Relaxed structures: KTaO3

A uniaxial stress strained KTaO3 along [111]. Positive strain is tensile. The atoms and the rest of the lattice relaxed, so that the only stress is the imposed one.

KTaO3 (Pm-3m), -2% uniaxial strain along [111], relaxed in r2SCAN (our DFT code):
{"group": "R-3m", "cell": {"a": 5.675, "c": 6.773}, "sites": [["K", "3a", 0, 0, 0], ["O", "9e", 0, 0.5, 0], ["Ta", "3b", 0, 0, 0.5]]}

KTaO3 (Pm-3m), -2% uniaxial strain along [111], relaxed in PBEsol (our DFT code):
{"group": "R-3m", "cell": {"a": 5.669, "c": 6.765}, "sites": [["K", "3a", 0, 0, 0], ["O", "9e", 0, 0.5, 0], ["Ta", "3b", 0, 0, 0.5]]}

KTaO3 (Pm-3m), -2% uniaxial strain along [111], relaxed in LDA (Quantum ESPRESSO):
{"group": "R-3m", "cell": {"a": 5.627, "c": 6.713}, "sites": [["K", "3a", 0, 0, 0], ["O", "9e", 0, 0.5, 0], ["Ta", "3b", 0, 0, 0.5]]}

KTaO3 (Pm-3m), -2% uniaxial strain along [111], relaxed in HSE06 (VASP):
{"group": "R-3m", "cell": {"a": 5.672, "c": 6.769}, "sites": [["K", "3a", 0, 0, 0], ["O", "9e", 0, 0.5, 0], ["Ta", "3b", 0, 0, 0.5]]}

KTaO3 (Pm-3m), -2% uniaxial strain along [111], relaxed in rev-vdW-DF2 (CP2K):
{"group": "R-3m", "cell": {"a": 5.672, "c": 6.77}, "sites": [["K", "3a", 0, 0, 0], ["O", "9e", 0, 0.5, 0], ["Ta", "3b", 0, 0, 0.5]]}

KTaO3 (Pm-3m), -1% uniaxial strain along [111], relaxed in r2SCAN (our DFT code):
{"group": "R-3m", "cell": {"a": 5.659, "c": 6.842}, "sites": [["K", "3a", 0, 0, 0], ["O", "9e", 0, 0.5, 0], ["Ta", "3b", 0, 0, 0.5]]}

KTaO3 (Pm-3m), -1% uniaxial strain along [111], relaxed in PBEsol (our DFT code):
{"group": "R-3m", "cell": {"a": 5.653, "c": 6.834}, "sites": [["K", "3a", 0, 0, 0], ["O", "9e", 0, 0.5, 0], ["Ta", "3b", 0, 0, 0.5]]}

KTaO3 (Pm-3m), -1% uniaxial strain along [111], relaxed in LDA (Quantum ESPRESSO):
{"group": "R-3m", "cell": {"a": 5.61, "c": 6.782}, "sites": [["K", "3a", 0, 0, 0], ["O", "9e", 0, 0.5, 0], ["Ta", "3b", 0, 0, 0.5]]}

KTaO3 (Pm-3m), -1% uniaxial strain along [111], relaxed in HSE06 (VASP):
{"group": "R-3m", "cell": {"a": 5.656, "c": 6.838}, "sites": [["K", "3a", 0, 0, 0], ["O", "9e", 0, 0.5, 0], ["Ta", "3b", 0, 0, 0.5]]}

KTaO3 (Pm-3m), -1% uniaxial strain along [111], relaxed in rev-vdW-DF2 (CP2K):
{"group": "R-3m", "cell": {"a": 5.656, "c": 6.839}, "sites": [["K", "3a", 0, 0, 0], ["O", "9e", 0, 0.5, 0], ["Ta", "3b", 0, 0, 0.5]]}

KTaO3 (Pm-3m), +1% uniaxial strain along [111], relaxed in r2SCAN (our DFT code):
{"group": "R-3m", "cell": {"a": 5.627, "c": 6.98}, "sites": [["K", "3a", 0, 0, 0], ["O", "9e", 0, 0.5, 0], ["Ta", "3b", 0, 0, 0.5]]}

KTaO3 (Pm-3m), +1% uniaxial strain along [111], relaxed in PBEsol (our DFT code):
{"group": "R-3m", "cell": {"a": 5.62, "c": 6.972}, "sites": [["K", "3a", 0, 0, 0], ["O", "9e", 0, 0.5, 0], ["Ta", "3b", 0, 0, 0.5]]}

KTaO3 (Pm-3m), +1% uniaxial strain along [111], relaxed in LDA (Quantum ESPRESSO):
{"group": "R-3m", "cell": {"a": 5.576, "c": 6.919}, "sites": [["K", "3a", 0, 0, 0], ["O", "9e", 0, 0.5, 0], ["Ta", "3b", 0, 0, 0.5]]}

KTaO3 (Pm-3m), +1% uniaxial strain along [111], relaxed in HSE06 (VASP):
{"group": "R-3m", "cell": {"a": 5.624, "c": 6.976}, "sites": [["K", "3a", 0, 0, 0], ["O", "9e", 0, 0.5, 0], ["Ta", "3b", 0, 0, 0.5]]}

KTaO3 (Pm-3m), +1% uniaxial strain along [111], relaxed in rev-vdW-DF2 (CP2K):
{"group": "R-3m", "cell": {"a": 5.625, "c": 6.977}, "sites": [["K", "3a", 0, 0, 0], ["O", "9e", 0, 0.5, 0], ["Ta", "3b", 0, 0, 0.5]]}

KTaO3 (Pm-3m), +2% uniaxial strain along [111], relaxed in r2SCAN (our DFT code):
{"group": "R-3m", "cell": {"a": 5.612, "c": 7.049}, "sites": [["K", "3a", 0, 0, 0], ["O", "9e", 0, 0.5, 0], ["Ta", "3b", 0, 0, 0.5]]}

KTaO3 (Pm-3m), +2% uniaxial strain along [111], relaxed in PBEsol (our DFT code):
{"group": "R-3m", "cell": {"a": 5.604, "c": 7.041}, "sites": [["K", "3a", 0, 0, 0], ["O", "9e", 0, 0.5, 0], ["Ta", "3b", 0, 0, 0.5]]}

KTaO3 (Pm-3m), +2% uniaxial strain along [111], relaxed in LDA (Quantum ESPRESSO):
{"group": "R-3m", "cell": {"a": 5.56, "c": 6.987}, "sites": [["K", "3a", 0, 0, 0], ["O", "9e", 0, 0.5, 0], ["Ta", "3b", 0, 0, 0.5]]}

KTaO3 (Pm-3m), +2% uniaxial strain along [111], relaxed in HSE06 (VASP):
{"group": "R-3m", "cell": {"a": 5.609, "c": 7.046}, "sites": [["K", "3a", 0, 0, 0], ["O", "9e", 0, 0.5, 0], ["Ta", "3b", 0, 0, 0.5]]}

KTaO3 (Pm-3m), +2% uniaxial strain along [111], relaxed in rev-vdW-DF2 (CP2K):
{"group": "R-3m", "cell": {"a": 5.61, "c": 7.047}, "sites": [["K", "3a", 0, 0, 0], ["O", "9e", 0, 0.5, 0], ["Ta", "3b", 0, 0, 0.5]]}

KTaO3 (Pm-3m), +2% uniaxial strain along [111], other dimensions held, relaxed in r2SCAN (our DFT code):
{"group": "R-3m", "cell": {"a": 5.643, "c": 7.049}, "sites": [["K", "3a", 0, 0, 0], ["O", "9e", 0, 0.5, 0], ["Ta", "3b", 0, 0, 0.5]]}

KTaO3 (Pm-3m), +2% uniaxial strain along [111], other dimensions held, relaxed in PBEsol (our DFT code):
{"group": "R-3m", "cell": {"a": 5.636, "c": 7.041}, "sites": [["K", "3a", 0, 0, 0], ["O", "9e", 0, 0.5, 0], ["Ta", "3b", 0, 0, 0.5]]}

KTaO3 (Pm-3m), +2% uniaxial strain along [111], other dimensions held, relaxed in LDA (Quantum ESPRESSO):
{"group": "R-3m", "cell": {"a": 5.593, "c": 6.987}, "sites": [["K", "3a", 0, 0, 0], ["O", "9e", 0, 0.5, 0], ["Ta", "3b", 0, 0, 0.5]]}

KTaO3 (Pm-3m), +2% uniaxial strain along [111], other dimensions held, relaxed in HSE06 (VASP):
{"group": "R-3m", "cell": {"a": 5.64, "c": 7.046}, "sites": [["K", "3a", 0, 0, 0], ["O", "9e", 0, 0.5, 0], ["Ta", "3b", 0, 0, 0.5]]}

KTaO3 (Pm-3m), +2% uniaxial strain along [111], other dimensions held, relaxed in rev-vdW-DF2 (CP2K):
{"group": "R-3m", "cell": {"a": 5.641, "c": 7.047}, "sites": [["K", "3a", 0, 0, 0], ["O", "9e", 0, 0.5, 0], ["Ta", "3b", 0, 0, 0.5]]}
